Relaxed structures: In7GaAs8

Biaxial strain was applied to In7GaAs8 in the (001) plane. Positive strain is tensile. Indices refer to the conventional cell of the ordered crystal (Pm). On the cubic axes of the simpler crystal in which Ga and In aren't told apart, (001) is of the type {111}. The atoms and the rest of the lattice relaxed, so that the only stress is the imposed one.

In7GaAs8 (Pm), relaxed in LDA (VASP):
{"group": "Pm", "cell": {"a": 7.329, "b": 4.233, "c": 14.041, "beta": 100.05}, "sites": [["As", "1a", 0.0004, 0, 0.9999], ["As", "1a", 0.2337, 0, 0.7428], ["As", "1a", 0.4998, 0, 0.5005], ["As", "1a", 0.7517, 0, 0.2528], ["As", "1b", 0.0034, 0.5, 0.5102], ["As", "1b", 0.2501, 0.5, 0.2513], ["As", "1b", 0.4992, 0.5, 0.9972], ["As", "1b", 0.763, 0.5, 0.7462], ["Ga", "1b", 0.062, 0.5, 0.6874], ["In", "1a", 0.0623, 0, 0.1876], ["In", "1a", 0.3088, 0, 0.9325], ["In", "1a", 0.562, 0, 0.6882], ["In", "1a", 0.8164, 0, 0.442], ["In", "1b", 0.3103, 0.5, 0.4396], ["In", "1b", 0.5629, 0.5, 0.187], ["In", "1b", 0.814, 0.5, 0.9348]]}

In7GaAs8 (Pm), relaxed in r2SCAN (VASP):
{"group": "Pm", "cell": {"a": 7.415, "b": 4.284, "c": 14.2, "beta": 100.04}, "sites": [["As", "1a", 0.0005, 0, 0.9998], ["As", "1a", 0.2337, 0, 0.7428], ["As", "1a", 0.4997, 0, 0.5002], ["As", "1a", 0.7518, 0, 0.2527], ["As", "1b", 0.0034, 0.5, 0.5102], ["As", "1b", 0.2498, 0.5, 0.2513], ["As", "1b", 0.4994, 0.5, 0.9973], ["As", "1b", 0.7627, 0.5, 0.7463], ["Ga", "1b", 0.0613, 0.5, 0.6874], ["In", "1a", 0.0624, 0, 0.1876], ["In", "1a", 0.3092, 0, 0.9326], ["In", "1a", 0.5621, 0, 0.6878], ["In", "1a", 0.8165, 0, 0.4421], ["In", "1b", 0.3104, 0.5, 0.4397], ["In", "1b", 0.5628, 0.5, 0.1873], ["In", "1b", 0.8142, 0.5, 0.9351]]}

In7GaAs8 (Pm), relaxed in PBE (CP2K):
{"group": "Pm", "cell": {"a": 7.54, "b": 4.356, "c": 14.443, "beta": 100.04}, "sites": [["As", "1a", 0.0003, 0, 0], ["As", "1a", 0.2348, 0, 0.743], ["As", "1a", 0.4997, 0, 0.5006], ["As", "1a", 0.751, 0, 0.2526], ["As", "1b", 0.0032, 0.5, 0.5095], ["As", "1b", 0.2495, 0.5, 0.2513], ["As", "1b", 0.4989, 0.5, 0.9971], ["As", "1b", 0.7634, 0.5, 0.7465], ["Ga", "1b", 0.0624, 0.5, 0.6869], ["In", "1a", 0.0619, 0, 0.1878], ["In", "1a", 0.3087, 0, 0.9327], ["In", "1a", 0.5631, 0, 0.6881], ["In", "1a", 0.8159, 0, 0.4419], ["In", "1b", 0.3108, 0.5, 0.4396], ["In", "1b", 0.5622, 0.5, 0.187], ["In", "1b", 0.8141, 0.5, 0.9352]]}

In7GaAs8 (Pm), -0.75% biaxial strain in the (001) plane, relaxed in LDA (VASP):
{"group": "Pm", "cell": {"a": 7.274, "b": 4.201, "c": 14.101, "beta": 99.93}, "sites": [["As", "1a", 0.0004, 0, 0.0004], ["As", "1a", 0.2338, 0, 0.7433], ["As", "1a", 0.4998, 0, 0.501], ["As", "1a", 0.7519, 0, 0.2534], ["As", "1b", 0.0037, 0.5, 0.5108], ["As", "1b", 0.2504, 0.5, 0.2517], ["As", "1b", 0.4994, 0.5, 0.9977], ["As", "1b", 0.7634, 0.5, 0.7466], ["Ga", "1b", 0.0622, 0.5, 0.6871], ["In", "1a", 0.062, 0, 0.1871], ["In", "1a", 0.3085, 0, 0.932], ["In", "1a", 0.5618, 0, 0.6877], ["In", "1a", 0.8163, 0, 0.4416], ["In", "1b", 0.3099, 0.5, 0.439], ["In", "1b", 0.5628, 0.5, 0.1864], ["In", "1b", 0.8137, 0.5, 0.9341]]}

In7GaAs8 (Pm), -0.75% biaxial strain in the (001) plane, relaxed in PBE (CP2K):
{"group": "Pm", "cell": {"a": 7.485, "b": 4.323, "c": 14.498, "beta": 99.93}, "sites": [["As", "1a", 0.0003, 0, 0.0003], ["As", "1a", 0.2349, 0, 0.7435], ["As", "1a", 0.4997, 0, 0.5009], ["As", "1a", 0.7514, 0, 0.2532], ["As", "1b", 0.0035, 0.5, 0.5102], ["As", "1b", 0.2497, 0.5, 0.2516], ["As", "1b", 0.4992, 0.5, 0.9977], ["As", "1b", 0.7633, 0.5, 0.7468], ["Ga", "1b", 0.0624, 0.5, 0.6868], ["In", "1a", 0.0618, 0, 0.1872], ["In", "1a", 0.3087, 0, 0.9323], ["In", "1a", 0.5626, 0, 0.6875], ["In", "1a", 0.816, 0, 0.4416], ["In", "1b", 0.3103, 0.5, 0.4391], ["In", "1b", 0.5624, 0.5, 0.1867], ["In", "1b", 0.8138, 0.5, 0.9345]]}

In7GaAs8 (Pm), -1.5% biaxial strain in the (001) plane, relaxed in LDA (VASP):
{"group": "Pm", "cell": {"a": 7.219, "b": 4.169, "c": 14.163, "beta": 99.82}, "sites": [["As", "1a", 0.0006, 0, 0.0009], ["As", "1a", 0.2339, 0, 0.7437], ["As", "1a", 0.5, 0, 0.5015], ["As", "1a", 0.7522, 0, 0.254], ["As", "1b", 0.0039, 0.5, 0.5115], ["As", "1b", 0.2506, 0.5, 0.2523], ["As", "1b", 0.4995, 0.5, 0.9982], ["As", "1b", 0.7635, 0.5, 0.7471], ["Ga", "1b", 0.0623, 0.5, 0.6869], ["In", "1a", 0.0618, 0, 0.1865], ["In", "1a", 0.3084, 0, 0.9314], ["In", "1a", 0.5615, 0, 0.687], ["In", "1a", 0.8164, 0, 0.4411], ["In", "1b", 0.3093, 0.5, 0.4385], ["In", "1b", 0.5627, 0.5, 0.1859], ["In", "1b", 0.8134, 0.5, 0.9335]]}

In7GaAs8 (Pm), -1.5% biaxial strain in the (001) plane, relaxed in PBE (CP2K):
{"group": "Pm", "cell": {"a": 7.428, "b": 4.291, "c": 14.556, "beta": 99.82}, "sites": [["As", "1a", 0.0005, 0, 0.0007], ["As", "1a", 0.2348, 0, 0.7438], ["As", "1a", 0.4999, 0, 0.5013], ["As", "1a", 0.7518, 0, 0.2537], ["As", "1b", 0.0037, 0.5, 0.5109], ["As", "1b", 0.25, 0.5, 0.2521], ["As", "1b", 0.4994, 0.5, 0.9982], ["As", "1b", 0.7634, 0.5, 0.7472], ["Ga", "1b", 0.0623, 0.5, 0.6868], ["In", "1a", 0.0617, 0, 0.1866], ["In", "1a", 0.3086, 0, 0.9317], ["In", "1a", 0.5622, 0, 0.687], ["In", "1a", 0.8161, 0, 0.4412], ["In", "1b", 0.3098, 0.5, 0.4386], ["In", "1b", 0.5624, 0.5, 0.1862], ["In", "1b", 0.8135, 0.5, 0.9339]]}

In7GaAs8 (Pm), -2.25% biaxial strain in the (001) plane, relaxed in LDA (VASP):
{"group": "Pm", "cell": {"a": 7.164, "b": 4.137, "c": 14.23, "beta": 99.7}, "sites": [["As", "1a", 0.0009, 0, 0.0012], ["As", "1a", 0.2341, 0, 0.7441], ["As", "1a", 0.5002, 0, 0.5018], ["As", "1a", 0.7526, 0, 0.2545], ["As", "1b", 0.004, 0.5, 0.5124], ["As", "1b", 0.2506, 0.5, 0.2529], ["As", "1b", 0.4997, 0.5, 0.9989], ["As", "1b", 0.7636, 0.5, 0.7476], ["Ga", "1b", 0.0622, 0.5, 0.6869], ["In", "1a", 0.0617, 0, 0.1857], ["In", "1a", 0.3084, 0, 0.9308], ["In", "1a", 0.5613, 0, 0.6862], ["In", "1a", 0.8167, 0, 0.4405], ["In", "1b", 0.3086, 0.5, 0.438], ["In", "1b", 0.5625, 0.5, 0.1855], ["In", "1b", 0.813, 0.5, 0.933]]}

In7GaAs8 (Pm), -2.25% biaxial strain in the (001) plane, relaxed in r2SCAN (VASP):
{"group": "Pm", "cell": {"a": 7.248, "b": 4.188, "c": 14.372, "beta": 99.68}, "sites": [["As", "1a", 0.001, 0, 0.0012], ["As", "1a", 0.2338, 0, 0.7439], ["As", "1a", 0.5001, 0, 0.5016], ["As", "1a", 0.7525, 0, 0.2544], ["As", "1b", 0.0041, 0.5, 0.5121], ["As", "1b", 0.2504, 0.5, 0.2527], ["As", "1b", 0.4996, 0.5, 0.9988], ["As", "1b", 0.7632, 0.5, 0.7476], ["Ga", "1b", 0.0612, 0.5, 0.6866], ["In", "1a", 0.0619, 0, 0.1859], ["In", "1a", 0.3087, 0, 0.9309], ["In", "1a", 0.5614, 0, 0.6861], ["In", "1a", 0.8167, 0, 0.4409], ["In", "1b", 0.3094, 0.5, 0.4381], ["In", "1b", 0.5626, 0.5, 0.1858], ["In", "1b", 0.8135, 0.5, 0.9334]]}

In7GaAs8 (Pm), -2.25% biaxial strain in the (001) plane, relaxed in PBE (CP2K):
{"group": "Pm", "cell": {"a": 7.372, "b": 4.258, "c": 14.614, "beta": 99.71}, "sites": [["As", "1a", 0.0007, 0, 0.0011], ["As", "1a", 0.2349, 0, 0.7442], ["As", "1a", 0.5, 0, 0.5017], ["As", "1a", 0.752, 0, 0.2542], ["As", "1b", 0.0039, 0.5, 0.5117], ["As", "1b", 0.2501, 0.5, 0.2526], ["As", "1b", 0.4995, 0.5, 0.9987], ["As", "1b", 0.7634, 0.5, 0.7476], ["Ga", "1b", 0.0623, 0.5, 0.6867], ["In", "1a", 0.0614, 0, 0.186], ["In", "1a", 0.3085, 0, 0.9312], ["In", "1a", 0.5619, 0, 0.6864], ["In", "1a", 0.8163, 0, 0.4408], ["In", "1b", 0.3093, 0.5, 0.4381], ["In", "1b", 0.5623, 0.5, 0.1858], ["In", "1b", 0.8133, 0.5, 0.9334]]}

In7GaAs8 (Pm), -2.25% biaxial strain in the (001) plane, other dimensions held, relaxed in LDA (VASP):
{"group": "Pm", "cell": {"a": 7.164, "b": 4.137, "c": 14.031, "beta": 99.83}, "sites": [["As", "1a", 0.0007, 0, 0.0008], ["As", "1a", 0.2336, 0, 0.7435], ["As", "1a", 0.5002, 0, 0.5014], ["As", "1a", 0.7521, 0, 0.254], ["As", "1b", 0.0039, 0.5, 0.5118], ["As", "1b", 0.2505, 0.5, 0.2523], ["As", "1b", 0.4995, 0.5, 0.9982], ["As", "1b", 0.7636, 0.5, 0.747], ["Ga", "1b", 0.0625, 0.5, 0.6872], ["In", "1a", 0.0618, 0, 0.1864], ["In", "1a", 0.3085, 0, 0.9312], ["In", "1a", 0.5613, 0, 0.6872], ["In", "1a", 0.8168, 0, 0.4411], ["In", "1b", 0.3092, 0.5, 0.4386], ["In", "1b", 0.5625, 0.5, 0.1859], ["In", "1b", 0.8133, 0.5, 0.9335]]}

In7GaAs8 (Pm), -2.25% biaxial strain in the (001) plane, other dimensions held, relaxed in PBE (CP2K):
{"group": "Pm", "cell": {"a": 7.372, "b": 4.258, "c": 14.436, "beta": 99.82}, "sites": [["As", "1a", 0.0007, 0, 0.0008], ["As", "1a", 0.2344, 0, 0.7435], ["As", "1a", 0.5, 0, 0.5014], ["As", "1a", 0.7518, 0, 0.2537], ["As", "1b", 0.0036, 0.5, 0.511], ["As", "1b", 0.2501, 0.5, 0.2523], ["As", "1b", 0.4992, 0.5, 0.9982], ["As", "1b", 0.7636, 0.5, 0.7472], ["Ga", "1b", 0.0623, 0.5, 0.6867], ["In", "1a", 0.0618, 0, 0.1866], ["In", "1a", 0.3085, 0, 0.9314], ["In", "1a", 0.5621, 0, 0.6872], ["In", "1a", 0.8163, 0, 0.4411], ["In", "1b", 0.3097, 0.5, 0.4387], ["In", "1b", 0.5623, 0.5, 0.1861], ["In", "1b", 0.8135, 0.5, 0.934]]}
